Relaxed structures: Sr3Ti2O7

In Sr3Ti2O7, one Sr atom in 12 (12-fold site) was replaced by Ca or La. All runs used one cell of 48 atoms, in which the atoms and the lattice relaxed.

Ca substituting for Sr (12-fold site) in Sr3Ti2O7 (I4/mmm), 1 in 12, relaxed in PBEsol (Quantum ESPRESSO):
{"group": "C2/m", "cell": {"a": 10.978, "b": 10.978, "c": 10.465, "beta": 105.2}, "sites": [["Ca", "2a", 0, 0, 0], ["O", "4g", 0, 0.2452, 0], ["O", "4i", 0.1519, 0.5, 0.6119], ["O", "4i", 0.154, 0, 0.6119], ["O", "4i", 0.2452, 0, 0], ["O", "8j", 0.076, 0.1243, 0.8069], ["O", "8j", 0.0777, 0.3748, 0.81], ["O", "8j", 0.097, 0.251, 0.3881], ["O", "8j", 0.1726, 0.1243, 0.193], ["O", "8j", 0.1727, 0.3748, 0.1901], ["Sr", "2b", 0, 0.5, 0], ["Sr", "4e", 0.25, 0.25, 0], ["Sr", "4i", 0.0918, 0.5, 0.368], ["Sr", "4i", 0.0922, 0, 0.3684], ["Sr", "8j", 0.1579, 0.2502, 0.6316], ["Ti", "4i", 0.2005, 0, 0.805], ["Ti", "4i", 0.202, 0.5, 0.8051], ["Ti", "8j", 0.0487, 0.2493, 0.1949]]}

La substituting for Sr (12-fold site) in Sr3Ti2O7 (I4/mmm), 1 in 12, spin-polarized, relaxed in PBEsol (Quantum ESPRESSO):
{"group": "C2/m", "cell": {"a": 11.008, "b": 11.008, "c": 10.467, "beta": 105.25}, "sites": [["La", "2a", 0, 0, 0], ["O", "4g", 0, 0.2394, 0], ["O", "4i", 0.1506, 0.5, 0.6114], ["O", "4i", 0.1552, 0, 0.6112], ["O", "4i", 0.2393, 0, 0], ["O", "8j", 0.0749, 0.1233, 0.8064], ["O", "8j", 0.0783, 0.3747, 0.8119], ["O", "8j", 0.0972, 0.2523, 0.389], ["O", "8j", 0.1716, 0.1233, 0.1935], ["O", "8j", 0.1722, 0.3747, 0.1881], ["Sr", "2b", 0, 0.5, 0], ["Sr", "4e", 0.25, 0.25, 0], ["Sr", "4i", 0.0916, 0.5, 0.3677], ["Sr", "4i", 0.0926, 0, 0.3688], ["Sr", "8j", 0.1581, 0.2504, 0.6325], ["Ti", "4i", 0.2003, 0.5, 0.8035], ["Ti", "4i", 0.2011, 0, 0.8033], ["Ti", "8j", 0.0493, 0.2504, 0.1967]]}
